Hf2VS2Se4 (P3m1)

Hf2VS2Se4 was derived from Hf2ZrS2Se4 (P3m1; itself made from HfSe2 by substitution) by replacing Zr by V.

How was it computed?
Structure relaxed by r2SCAN+D3(BJ) in our DFT code. Also run on that structure: PBEsol+SOC (VASP). Relaxed separately: rVV10 (our DFT code).

Computing times, on virtual CPUs of a shared AMD EPYC server
Method | k-points | One run
r2SCAN+D3(BJ) (our DFT code) | 9×9×2 | 1.7 min on 2 CPUs
r2SCAN+D3(BJ) (VASP) | 9×9×2 | not given
rVV10 (our DFT code) | 9×9×2 | 1.8 min on 1 CPU
PBEsol+SOC (VASP) | 9×9×2 | not given
MS1 (VASP) | 9×9×2 | not given
PBEsol+DMFT (w2dynamics) | 10×10×2 | not given
One run is the wall time to compute the 9-atom cell from scratch, at fixed geometry with those k-points, plus any analysis of its bands, orbitals and charges, which differs between methods. DMFT's k-points and times are for primitive cells, which can have fewer atoms, and one run covers its bands and all the iterations of its loop.

A machine-learned potential finds that this structure, once disturbed, distorts and gains at least 7 meV per atom. r2SCAN+D3(BJ) tends to overstate a metal's moments. The formation energy's elemental references include the S8 molecule. The density of states is a broadened average over interpolated bands, and can be 20% or more from the value at the Fermi level itself. Bulk Hf2VS2Se4 was computed with parallel spins. At its relaxed geometry under rVV10, the lower of two antiparallel starts ends within 15 meV per magnetic atom, so the true order is left open.

Where are the atoms?
The crystal is trigonal, P3m1 (No. 156), with a = 3.622 Å, c = 17.986 Å. Its sites are S 1c (2/3, 1/3, 0.5898), 1c (2/3, 1/3, 0.9241); Se 1c (2/3, 1/3, 0.2419), 1b (1/3, 2/3, 0.0742), 1b (1/3, 2/3, 0.4213), 1b (1/3, 2/3, 0.7593); V 1a (0, 0, 0.9893); Hf 1a (0, 0, 0.3315), 1a (0, 0, 0.6687).

What does the calculation predict?
Method | Formation energy (eV/atom) | Spin moment per atom (μB) | Volume per atom (Å³) | Density of states at E_F (states/eV per atom)
r2SCAN+D3(BJ) | −1.362 | 0.12 | 22.71 | 0.23
rVV10 | −1.143 | 0.12 | 23.19 | 0.34
PBEsol+SOC | n/a | 0.12 | n/a | 0.33

It has no band gap in r2SCAN+D3(BJ), and the states at the Fermi level are mainly V d and Se p. The hybrid HSE06+D3(BJ) in the program VASP has no result, as it failed a test of convergence. Dynamical mean-field theory (PBEsol+DMFT in w2dynamics; U = 4.9 eV and J = 0.64 eV on V d; a static U of 3 eV on S p and 3 eV on Se p) describes the paramagnet at 600 K. Such results depend on U and J, and some true Mott insulators stay metals. The paramagnet is a metal whose quasiparticles are damped, so its mass enhancement is rough. It has a mass enhancement of 2.1 and unscreened d moments of up to 1.1 μB.